Relaxed structures: Ti2VMo5N4

One point defect at a time was put into Ti2VMo5N4: Ti vacancy (site 1 of 2); Mo vacancy (site 1 of 5); Ti-on-Mo antisite (site 1 of 5). The perfect cell has 24 atoms. Its lattice was held, and the atoms relaxed.

A neutral Ti vacancy (site 1 of 2) in Ti2VMo5N4 (Pmm2), 24-atom cell, relaxed in r2SCAN:
23
Lattice="-4.2355 4.1912 0 4.2355 4.1912 0 0 -4.1912 -7.9542" pbc="T T T"
Mo -2.142 0 -7.939
Mo 2.142 0 -7.939
N -2.118 2.096 -7.891
N 2.118 2.096 -7.891
Mo 0 0 -6.11
Mo 0 4.191 -6.062
N 0 -2.093 -5.955
N 0 2.093 -5.955
Mo -2.118 2.096 -5.779
Mo 2.118 2.096 -5.779
V 0 -2.053 -3.997
Mo -2.075 0 -4.015
N 0 0 -3.982
Mo 2.075 0 -4.015
V 0 2.053 -3.997
N 0 4.191 -3.999
Ti -2.118 2.096 -1.998
Ti 2.118 2.096 -1.998
N -2.09 4.191 -2.015
Ti 0 4.191 -1.973
N 2.09 4.191 -2.015
Mo 0 2.145 -0.073
Mo 0 6.237 -0.073

A neutral Ti vacancy (site 1 of 2) in Ti2VMo5N4 (Pmm2), 24-atom cell, relaxed in PBEsol:
23
Lattice="-4.2004 4.1593 0 4.2004 4.1593 0 0 -4.1593 -7.9493" pbc="T T T"
N -2.1 2.08 -7.909
N 2.1 2.08 -7.909
Mo 0 0 -6.067
Mo 0 4.159 -6.039
N 0 -2.077 -5.933
N 0 2.077 -5.933
Mo -2.1 2.08 -5.817
Mo 2.1 2.08 -5.817
V 0 -2.03 -4.003
Mo -2.066 0 -4.007
N 0 0 -3.959
Mo 2.066 0 -4.007
V 0 2.03 -4.003
N 0 4.159 -3.999
Ti -2.1 2.08 -2.003
Ti 2.1 2.08 -2.003
N -2.084 4.159 -2.017
Ti 0 4.159 -1.99
N 2.084 4.159 -2.017
Mo 0 2.131 -0.026
Mo -2.127 4.159 -0.003
Mo 2.127 4.159 -0.003
Mo 0 6.188 -0.026

A neutral Mo vacancy (site 1 of 5) in Ti2VMo5N4 (Pmm2), 24-atom cell, relaxed in r2SCAN:
23
Lattice="-4.2355 4.1912 0 4.2355 4.1912 0 0 -4.1912 -7.9542" pbc="T T T"
N -2.118 2.097 -7.929
N 2.118 2.095 -7.929
Mo -2.118 0 -7.839
Mo 2.118 0 -7.749
N 0 -2.096 -5.981
Mo -0.035 0 -6.006
N 0 2.096 -5.981
Mo 0.035 4.191 -6.006
Mo 2.118 2.011 -5.824
Mo -2.118 2.18 -5.824
Mo 2.118 0 -4.081
V 0 -2.096 -3.997
N -0.013 0 -3.965
V 0 2.096 -3.997
N 0.013 4.191 -3.965
Ti -2.118 2.05 -2.059
Ti 2.118 2.141 -2.059
Ti -0.043 0 -1.992
N -2.118 4.191 -1.989
Ti 0.043 4.191 -1.992
N 2.118 4.191 -1.924
Mo 0 2.096 -0.133
Mo 0 6.287 -0.133

A neutral Mo vacancy (site 1 of 5) in Ti2VMo5N4 (Pmm2), 24-atom cell, relaxed in PBEsol:
23
Lattice="-4.2004 4.1593 0 4.2004 4.1593 0 0 -4.1593 -7.9493" pbc="T T T"
Mo -2.1 0 -7.862
Mo 2.1 0 -7.782
Mo -0.03 0 -5.984
Mo 0.03 4.159 -5.984
N 0 -2.08 -5.941
Mo 2.1 2 -5.884
N 0 2.08 -5.941
Mo -2.1 2.16 -5.884
Mo 2.1 0 -4.051
V 0 -2.08 -3.987
N -0.027 0 -3.962
V 0 2.08 -3.987
N 0.027 4.159 -3.962
Ti -2.1 2.038 -2.066
Ti 2.1 2.121 -2.066
Ti -0.042 0 -2.004
N -2.1 4.159 -1.982
Ti 0.042 4.159 -2.004
N 2.1 4.159 -1.931
Mo 0 2.08 -0.059
Mo 0 6.239 -0.059
N -2.1 2.077 -0.007
N 2.1 2.082 -0.007

A neutral Ti-on-Mo antisite (site 1 of 5) in Ti2VMo5N4 (Pmm2), 24-atom cell, relaxed in r2SCAN:
24
Lattice="-4.2355 4.1912 0 4.2355 4.1912 0 0 -4.1912 -7.9542" pbc="T T T"
N -2.118 2.091 -7.879
N 2.118 2.1 -7.879
Mo -2.118 0 -7.848
Mo 2.118 0 -7.848
Mo -0.002 0 -6.058
Mo 0.002 4.191 -6.058
N 0 -2.096 -6.004
N 0 2.096 -6.004
Mo -2.118 2.131 -5.774
Mo 2.118 2.061 -5.774
Mo 2.118 0 -4.071
V 0 -2.096 -4.006
Ti -2.118 0 -4.044
N -0.01 0 -3.973
V 0 2.096 -4.006
N 0.01 4.191 -3.973
Ti -2.118 2.101 -1.997
Ti 2.118 2.091 -1.997
N -2.118 4.191 -1.996
N 2.118 4.191 -2.003
Ti -0.009 0 -1.938
Ti 0.009 4.191 -1.938
Mo 0 2.096 -0.169
Mo 0 6.287 -0.169

A neutral Ti-on-Mo antisite (site 1 of 5) in Ti2VMo5N4 (Pmm2), 24-atom cell, relaxed in PBEsol:
24
Lattice="-4.2004 4.1593 0 4.2004 4.1593 0 0 -4.1593 -7.9493" pbc="T T T"
Mo -2.1 0 -7.875
Mo 2.1 0 -7.871
N -2.1 2.076 -7.893
N 2.1 2.084 -7.893
N 0 -2.08 -5.978
Mo 0.001 0 -6.035
N 0 2.08 -5.978
Mo -0.001 4.159 -6.035
Mo -2.1 2.108 -5.811
Mo 2.1 2.052 -5.811
V 0 -2.08 -4.012
Ti -2.1 0 -4.031
N -0.01 0 -3.973
Mo 2.1 0 -4.048
V 0 2.08 -4.012
N 0.01 4.159 -3.973
Ti -0.007 0 -1.955
Ti -2.1 2.081 -1.993
Ti 2.1 2.078 -1.993
N -2.1 4.159 -1.992
Ti 0.007 4.159 -1.955
N 2.1 4.159 -2.002
Mo 0 2.08 -0.11
Mo 0 6.239 -0.11
